Relaxed structures: Mg2Cd3Se2Te3

Films of Mg2Cd3Se2Te3 with (010) faces were cut to different thicknesses. Each has the bulk's composition, and bare surfaces. Indices refer to the conventional cell of the ordered crystal (Cm). The in-plane lattice was held at the bulk's, and all atoms relaxed.

The (010) surface of Mg2Cd3Se2Te3 (Cm), 4.5 Å film, relaxed in HSE06:
20
Lattice="13.3716 0.0073 0 -2.9165 10.5577 0 0 0 15.2306" pbc="T T F"
Te 3.259 3.636 6.101
Te -1.223 9.915 6.095
Te 9.197 1.511 6.169
Se 4.706 7.874 6.47
Se 10.6 5.696 6.567
Mg 3.543 1.107 7.126
Mg 10.945 3.313 7.308
Cd 4.996 5.436 7.33
Cd -0.979 7.428 7.318
Cd 6.503 9.549 7.328
Cd 13.14 0.161 7.901
Cd 7.165 2.153 7.912
Cd 1.275 4.266 7.902
Mg 2.801 8.588 7.922
Mg 8.771 6.389 8.105
Se 5.372 0.413 8.663
Se -0.521 2.592 8.761
Te 6.921 4.639 9.136
Te 1.053 6.786 9.062
Te 8.487 8.919 9.129

The (010) surface of Mg2Cd3Se2Te3 (Cm), 4.5 Å film, relaxed in PBEsol:
20
Lattice="13.2461 -0.0014 0 -2.896 10.4653 0 0 0 15.2306" pbc="T T F"
Te 3.222 3.613 6.098
Te -1.212 9.82 6.103
Te 9.098 1.48 6.15
Se 4.669 7.794 6.443
Se 10.511 5.642 6.509
Mg 3.502 1.109 7.187
Mg 10.836 3.274 7.322
Cd 4.945 5.384 7.344
Cd -0.974 7.356 7.334
Cd 6.43 9.463 7.341
Cd 13.016 0.151 7.887
Cd 7.097 2.122 7.897
Cd 1.255 4.231 7.89
Mg 2.765 8.507 7.909
Mg 8.677 6.341 8.043
Se 5.336 0.41 8.722
Se -0.506 2.562 8.787
Te 6.859 4.587 9.128
Te 1.027 6.714 9.08
Te 8.397 8.845 9.132

The (010) surface of Mg2Cd3Se2Te3 (Cm), 4.5 Å film, relaxed in r2SCAN:
20
Lattice="13.3567 0.0127 0 -2.909 10.5498 0 0 0 15.2306" pbc="T T F"
Te 3.26 3.639 6.088
Te -1.216 9.9 6.084
Te 9.193 1.51 6.153
Se 4.712 7.868 6.479
Se 10.592 5.698 6.578
Mg 3.529 1.112 7.13
Mg 10.933 3.315 7.309
Cd 4.986 5.428 7.347
Cd -0.975 7.426 7.338
Cd 6.497 9.553 7.343
Cd 13.119 0.16 7.884
Cd 7.158 2.158 7.893
Cd 1.273 4.272 7.887
Mg 2.8 8.583 7.921
Mg 8.753 6.393 8.1
Se 5.368 0.417 8.653
Se -0.512 2.587 8.751
Te 6.917 4.631 9.146
Te 1.06 6.779 9.077
Te 8.484 8.92 9.142

The (010) surface of Mg2Cd3Se2Te3 (Cm), 6.7 Å film, relaxed in HSE06:
30
Lattice="13.3716 0.0073 0 -2.9165 10.5577 0 0 0 17.4611" pbc="T T F"
Te 8.959 1.636 6.239
Te 2.983 3.608 6.226
Te -1.379 10.072 6.234
Se 10.483 5.679 6.505
Se 4.405 8.024 6.48
Mg 3.687 1.06 6.926
Cd 4.867 5.514 6.9
Cd -1.021 7.416 6.9
Cd 6.452 9.55 6.91
Mg 11.049 3.274 6.956
Cd 0.274 0.025 8.731
Se 5.377 0.458 8.731
Cd 7.647 2.021 8.731
Se -0.623 2.594 8.731
Cd 1.701 4.009 8.731
Te 6.851 4.761 8.731
Mg 9.29 6.154 8.731
Te 1 6.787 8.731
Mg 3.242 8.504 8.731
Te 8.452 8.848 8.731
Mg 3.687 1.06 10.536
Mg 11.049 3.274 10.505
Cd 4.867 5.514 10.562
Cd -1.021 7.416 10.562
Cd 6.452 9.55 10.551
Se 10.483 5.679 10.956
Se 4.405 8.024 10.982
Te 8.959 1.636 11.222
Te 2.983 3.608 11.235
Te -1.379 10.072 11.227

The (010) surface of Mg2Cd3Se2Te3 (Cm), 6.7 Å film, relaxed in PBEsol:
30
Lattice="13.2461 -0.0014 0 -2.896 10.4653 0 0 0 17.4611" pbc="T T F"
Te 8.85 1.611 6.241
Te 2.928 3.594 6.224
Te -1.393 9.979 6.235
Se 10.371 5.628 6.485
Se 4.356 7.951 6.466
Mg 3.648 1.057 6.946
Mg 10.949 3.23 6.973
Cd 4.799 5.467 6.953
Cd -1.029 7.355 6.952
Cd 6.375 9.466 6.967
Cd 0.31 0.018 8.731
Se 5.354 0.457 8.731
Cd 7.604 1.989 8.731
Se -0.585 2.556 8.731
Cd 1.712 3.957 8.731
Te 6.789 4.698 8.731
Mg 9.221 6.085 8.731
Te 0.998 6.709 8.731
Mg 3.23 8.424 8.731
Te 8.39 8.773 8.731
Mg 3.648 1.057 10.515
Mg 10.949 3.23 10.489
Cd 4.799 5.467 10.508
Cd -1.029 7.355 10.509
Cd 6.375 9.466 10.494
Se 10.371 5.628 10.976
Se 4.356 7.951 10.995
Te 8.85 1.611 11.22
Te 2.928 3.594 11.237
Te -1.393 9.979 11.226

The (010) surface of Mg2Cd3Se2Te3 (Cm), 6.7 Å film, relaxed in r2SCAN:
30
Lattice="13.3567 0.0127 0 -2.909 10.5498 0 0 0 17.4611" pbc="T T F"
Te 8.95 1.637 6.231
Te 2.974 3.612 6.215
Te -1.372 10.064 6.224
Se 10.475 5.673 6.508
Se 4.398 8.031 6.485
Mg 3.686 1.065 6.92
Cd 4.842 5.521 6.925
Cd -1.027 7.414 6.923
Cd 6.444 9.549 6.938
Mg 11.046 3.27 6.952
Cd 0.299 0.024 8.731
Se 5.369 0.469 8.731
Cd 7.656 2.013 8.731
Se -0.617 2.586 8.731
Cd 1.713 3.994 8.731
Te 6.844 4.752 8.731
Mg 9.281 6.145 8.731
Te 1.011 6.776 8.731
Mg 3.234 8.514 8.731
Te 8.465 8.844 8.731
Mg 3.686 1.065 10.541
Mg 11.046 3.27 10.509
Cd 4.842 5.521 10.536
Cd -1.027 7.414 10.538
Cd 6.444 9.549 10.523
Se 10.475 5.673 10.953
Se 4.398 8.031 10.976
Te 8.95 1.637 11.23
Te 2.974 3.612 11.246
Te -1.372 10.064 11.237

The (010) surface of Mg2Cd3Se2Te3 (Cm), 8.9 Å film, relaxed in HSE06:
40
Lattice="13.3716 0.0073 0 -2.9165 10.5577 0 0 0 19.6917" pbc="T T F"
Te 8.975 1.615 6.131
Te 3.036 3.601 6.167
Te -1.394 10.081 6.156
Se 10.505 5.697 6.502
Se 4.382 8.007 6.473
Cd 4.845 5.519 7.019
Cd -1.058 7.477 7.017
Cd 6.385 9.565 6.989
Mg 3.573 1.077 7.105
Mg 10.939 3.292 7.097
Cd 0.103 0.077 8.514
Cd 7.499 2.019 8.485
Cd 1.58 4.088 8.509
Mg 9.253 6.21 8.637
Mg 3.213 8.498 8.676
Se 5.329 0.43 8.821
Se -0.68 2.644 8.816
Te 6.851 4.77 8.8
Te 0.939 6.835 8.843
Te 8.363 8.86 8.799
Te 9.083 1.56 10.848
Te 3.135 3.577 10.892
Se 10.556 5.712 10.871
Se 4.547 7.927 10.876
Te -1.293 10.046 10.892
Mg 11.357 3.223 11.016
Mg 4.025 0.927 11.054
Cd 5.331 5.359 11.177
Cd -0.645 7.294 11.207
Cd 6.808 9.371 11.182
Mg 8.801 6.36 12.586
Mg 2.795 8.567 12.595
Cd 12.989 0.244 12.673
Cd 7.086 2.202 12.675
Cd 1.157 4.283 12.703
Se 5.277 0.415 13.189
Se 12.526 2.731 13.219
Te 6.75 4.806 13.535
Te 8.264 8.884 13.524
Te 0.831 6.891 13.56

The (010) surface of Mg2Cd3Se2Te3 (Cm), 8.9 Å film, relaxed in PBEsol:
40
Lattice="13.2461 -0.0014 0 -2.896 10.4653 0 0 0 19.6917" pbc="T T F"
Te 8.862 1.59 6.139
Te 2.994 3.582 6.173
Te -1.407 9.989 6.17
Se 10.41 5.643 6.466
Se 4.34 7.928 6.456
Cd 6.3 9.487 7.05
Mg 10.824 3.25 7.14
Cd 4.779 5.47 7.079
Cd -1.064 7.418 7.071
Mg 3.508 1.081 7.184
Cd 0.116 0.066 8.525
Cd 7.437 1.989 8.494
Cd 1.574 4.052 8.509
Mg 9.18 6.152 8.61
Mg 3.203 8.415 8.671
Se -0.648 2.608 8.834
Te 6.789 4.714 8.815
Te 8.28 8.785 8.823
Se 5.296 0.422 8.858
Te 0.93 6.768 8.862
Te 9.001 1.534 10.829
Se 10.472 5.654 10.834
Te 3.105 3.553 10.869
Se 4.527 7.839 10.858
Te -1.282 9.947 10.877
Mg 11.274 3.181 11.021
Mg 4.005 0.92 11.082
Cd 5.292 5.298 11.167
Cd -0.634 7.223 11.198
Cd 6.749 9.284 11.183
Mg 8.683 6.313 12.508
Cd 12.85 0.237 12.613
Cd 7.007 2.185 12.621
Cd 1.125 4.255 12.642
Mg 2.753 8.484 12.551
Se 5.235 0.411 13.226
Se 12.411 2.694 13.236
Te 6.664 4.756 13.522
Te 8.169 8.813 13.519
Te 0.791 6.823 13.553

The (010) surface of Mg2Cd3Se2Te3 (Cm), 8.9 Å film, relaxed in r2SCAN:
40
Lattice="13.3567 0.0127 0 -2.909 10.5498 0 0 0 19.6917" pbc="T T F"
Te 8.964 1.617 6.117
Te -1.393 10.074 6.148
Te 3.032 3.605 6.156
Se 10.502 5.694 6.507
Se 4.373 8.01 6.481
Cd 4.821 5.524 7.047
Cd -1.063 7.48 7.044
Cd 6.369 9.571 7.015
Mg 3.568 1.081 7.102
Mg 10.935 3.29 7.09
Cd 0.113 0.077 8.516
Cd 7.498 2.012 8.478
Cd 1.588 4.078 8.508
Mg 9.25 6.206 8.638
Mg 3.213 8.499 8.684
Se 5.321 0.433 8.819
Se -0.676 2.642 8.816
Te 6.849 4.765 8.799
Te 8.365 8.856 8.801
Te 0.946 6.825 8.852
Te 9.079 1.556 10.84
Te 3.141 3.575 10.891
Se 10.544 5.714 10.873
Se 4.548 7.923 10.876
Te -1.284 10.033 10.893
Mg 11.346 3.23 11.008
Mg 4.026 0.924 11.053
Cd 5.337 5.358 11.176
Cd -0.635 7.28 11.214
Cd 6.812 9.359 11.184
Cd 12.954 0.256 12.645
Cd 7.07 2.212 12.648
Mg 8.791 6.362 12.59
Mg 2.802 8.558 12.601
Cd 1.145 4.289 12.677
Se 5.278 0.413 13.185
Se 12.506 2.741 13.211
Te 6.74 4.805 13.543
Te 8.256 8.886 13.536
Te 0.831 6.885 13.574
